Relaxed structures: Bi3InSe6

The amount of Cd in Bi3InSe6 was varied, by putting it in place of one Bi atom (site 1 of 3) in cells of 40 and 20 atoms. In each cell the atoms and the lattice relaxed.

Bi3InSe6 (P21/m), relaxed in HSE06:
{"group": "P2_1/m", "cell": {"a": 12.661, "b": 4.157, "c": 12.761, "beta": 100.02}, "sites": [["Bi", "2e", 0.0832, 0.75, 0.1206], ["Bi", "2e", 0.1324, 0.25, 0.5417], ["Bi", "2e", 0.4106, 0.75, 0.63], ["In", "2e", 0.4091, 0.25, 0.066], ["Se", "2e", 0.0589, 0.75, 0.3821], ["Se", "2e", 0.0792, 0.75, 0.9081], ["Se", "2e", 0.2215, 0.75, 0.6941], ["Se", "2e", 0.2569, 0.25, 0.1659], ["Se", "2e", 0.3663, 0.25, 0.4877], ["Se", "2e", 0.4586, 0.25, 0.8717]]}

Cd substituting for Bi (site 1 of 3) in Bi3InSe6 (P21/m), 16.7% Cd, spin-polarized, relaxed in r2SCAN:
20
Lattice="0 -4.1113 0 -12.7681 0 -0.4019 1.8546 0 -12.0718" pbc="T T T"
In -5.961 -3.083 -11.327
Cd -9.898 -1.028 -10.984
Se 0.98 -3.083 -10.811
Se -4.392 -1.028 -10.55
Se -8.178 -3.083 -10.211
Se -1.487 -3.083 -8.748
Se -10.702 -1.028 -7.992
Bi -3.993 -3.083 -7.711
Bi -0.62 -1.028 -6.813
Se -7.098 -3.083 -6.487
Bi -10.245 -3.083 -5.948
Se -3.637 -1.028 -5.898
Se -0.128 -3.083 -4.758
Bi -6.872 -1.028 -4.664
Se -9.491 -1.028 -3.943
Se -3.001 -1.028 -2.094
Se -6.765 -3.083 -1.72
Se -11.633 -1.028 -1.688
Bi -0.827 -3.083 -1.455
In -5.187 -1.028 -0.935

Cd substituting for Bi (site 1 of 3) in Bi3InSe6 (P21/m), 16.7% Cd, spin-polarized, relaxed in PBEsol:
20
Lattice="0 -4.0754 0 -12.4378 0 -0.3083 1.8845 0 -11.734" pbc="T T T"
In -5.743 -3.057 -10.965
Cd -9.615 -1.019 -10.515
Se 0.961 -3.057 -10.443
Se -4.138 -1.019 -10.213
Se -7.907 -3.057 -9.743
Se -1.363 -3.057 -8.612
Se -10.303 -1.019 -7.632
Bi -3.908 -3.057 -7.533
Bi -0.574 -1.019 -6.649
Se -6.924 -3.057 -6.314
Se -3.525 -1.019 -5.708
Bi -9.925 -3.057 -5.564
Se -0.2 -3.057 -4.57
Bi -6.568 -1.019 -4.486
Se -9.173 -1.019 -3.585
Se -2.902 -1.019 -2.234
Se -6.621 -3.057 -1.715
Bi -0.797 -3.057 -1.465
Se -11.283 -1.019 -1.525
In -5.024 -1.019 -0.954
